Trigonal RePt2SSe5 from first principles

This crystal was built from TaPt2SSe5 (P3m1; itself made from PtSe2 by substitution) by replacing Ta by Re.

Our DFT code relaxed the cell in rVV10, with our DFT code's soft PAW datasets, plane waves to 420 eV, Gaussian smearing of 0.1 eV. That geometry also served for the hybrid HSE06 (our DFT code). A copy was also relaxed with r2SCAN+rVV10 (our DFT code).

Computing times, on virtual CPUs of a shared AMD EPYC server
Method | k-points | One run
rVV10 (our DFT code) | 10×10×2 | 2 min on 1 CPU
r2SCAN+rVV10 (our DFT code) | 10×10×2 | 42 s on 2 CPUs
HSE06 (our DFT code) | 10×10×2 | 2.1 min on 12 CPUs
One run is the wall time to compute the 9-atom cell from scratch, at fixed geometry with those k-points, plus any analysis of its bands, orbitals and charges, which differs between methods.

A machine-learned potential finds that this structure, once disturbed, distorts and gains at least 99 meV per atom. The formation energy's elemental references include the S8 molecule. HSE06 tends to make a metal's bands too wide and its moments too large, so a GGA is often nearer to measurement. The spins were started parallel, and another order may lie lower. The geometry comes from the rVV10 functional, which tends to make lattice constants too large, by up to about 3%.

The crystal is trigonal, P3m1 (No. 156), with a = 3.714 Å, c = 16.142 Å. Its sites are S 1b (1/3, 2/3, 0.4183); Se 1c (2/3, 1/3, 0.2587), 1b (1/3, 2/3, 0.0909), 1c (2/3, 1/3, 0.5738), 1c (2/3, 1/3, 0.9118), 1b (1/3, 2/3, 0.7439); Re 1a (0, 0, 0.0012); Pt 1a (0, 0, 0.3428), 1a (0, 0, 0.6585).

Property | Method and value
Formation energy (eV/atom) | rVV10 gives −0.208
Spin moment per atom (μB) | rVV10 gives 0.11, HSE06 gives 0.32, r2SCAN+rVV10 gives 0.28
Volume per atom (Å³) | rVV10 gives 21.43
Bulk modulus (GPa) | rVV10 gives 51

It has no band gap in rVV10, and the states at the Fermi level are mainly Re d and Se p. It has none in HSE06 either. LDA in the program VASP disagrees on the volume per atom, giving 19.09 Å³. BEEF-vdW in the program VASP disagrees on the volume per atom, giving 22.96 Å³. The hybrid HSE06 in the program VASP has no result, as it failed a test of convergence.

At 0 K, rVV10 finds no imaginary vibration at the zone centre.